Magnetic moments of Hf9Mn6CoIn14 (Fm-3m)

The starting structure is that of Zr9Co7In14 (Fm-3m), with the Co on one of its sites replaced by Mn, and Zr replaced by Hf.

VASP relaxed the atoms and the lattice in PBE, with PBE PAW potentials (Mn_pv, Co, In_d, Hf_pv), a 520 eV cutoff, Gaussian smearing of 0.1 eV and 4×4×4 k-points along the computed cell's own vectors. The spins are collinear and spin–orbit coupling is left out, so no moment has an orbital part. An atom's moment is the part within a sphere round it, so the atoms' moments needn't add up to the cell's. In a test, such moments on V to Ni lay typically 0.2 to 0.4 μB from measured ordered moments.

Computing times, on virtual CPUs of a shared Intel Xeon server
Method | k-points | Work | Runs | Total CPU time
PBE (VASP) | 4×4×4 | 1 cell of 30 atoms, relaxed | 4 | 9.9 h
A total includes any relaxation, mostly from another method's geometry, and further runs for band edges, spin states, other properties or references, whose cells and meshes can differ.

The PBE formation energy is against the pure elements, each relaxed by the same method, and has no fitted corrections. In a test on known compounds, such values lay typically 0.05 eV per atom from measured enthalpies, and over 0.18 in one case of ten. It doesn't show whether the crystal is stable against other compounds.

The crystal is cubic (Fm-3m). Its 30-atom cell in JSON:
{"lattice_angstrom": [[0.0, 6.6992, 6.6992], [6.6992, 0.0, 6.6992], [6.6992, 6.6992, 0.0]], "species": ["Mn", "Mn", "Mn", "Mn", "Mn", "Mn", "Co", "In", "In", "In", "In", "In", "In", "In", "In", "In", "In", "In", "In", "In", "In", "Hf", "Hf", "Hf", "Hf", "Hf", "Hf", "Hf", "Hf", "Hf"], "fractional": [[0.7749, 0.7749, 0.2251], [0.2251, 0.7749, 0.2251], [0.2251, 0.7749, 0.7749], [0.2251, 0.2251, 0.7749], [0.7749, 0.2251, 0.7749], [0.7749, 0.2251, 0.2251], [0.0, 0.0, 0.0], [0.5, 0.8417, 0.1583], [0.5, 0.8417, 0.5], [0.5, 0.1583, 0.5], [0.5, 0.5, 0.8417], [0.1583, 0.5, 0.5], [0.8417, 0.1583, 0.5], [0.1583, 0.8417, 0.5], [0.5, 0.1583, 0.8417], [0.1583, 0.5, 0.8417], [0.5, 0.5, 0.1583], [0.8417, 0.5, 0.5], [0.8417, 0.5, 0.1583], [0.25, 0.25, 0.25], [0.75, 0.75, 0.75], [0.1182, 0.6453, 0.1182], [0.3547, 0.8818, 0.8818], [0.8818, 0.8818, 0.8818], [0.6453, 0.1182, 0.1182], [0.5, 0.5, 0.5], [0.8818, 0.8818, 0.3547], [0.1182, 0.1182, 0.1182], [0.8818, 0.3547, 0.8818], [0.1182, 0.1182, 0.6453]]}

Spin moments in μB, in the same order of atoms:
PBE: 0.91 0.91 0.91 0.91 0.91 0.91 0.50 0.00 0.00 0.00 0.00 0.00 0.00 0.00 0.00 0.00 0.00 0.00 0.00 0.02 0.02 −0.08 −0.08 −0.08 −0.08 −0.12 −0.08 −0.08 −0.08 −0.08

Net spin moment of the 30-atom cell: PBE gives 5.24 μB
Formation energy: PBE gives −0.078 eV/atom
Volume: PBE gives 20.04 Å³ per atom

In PBE the state given has parallel spins, and no gap or one of under 0.1 eV. Its spins started with sizes of 4 μB on Mn and 2.5 μB on Co. The crystal was first relaxed from a start with parallel spins, and two other patterns of signs were then tried at that geometry. Both ended with much the same moments as the first. An order that wasn't tried may lie lower. The relaxation kept the symmetry of the atoms and their starting spins. Any distortions of under 0.02 Å were then averaged out.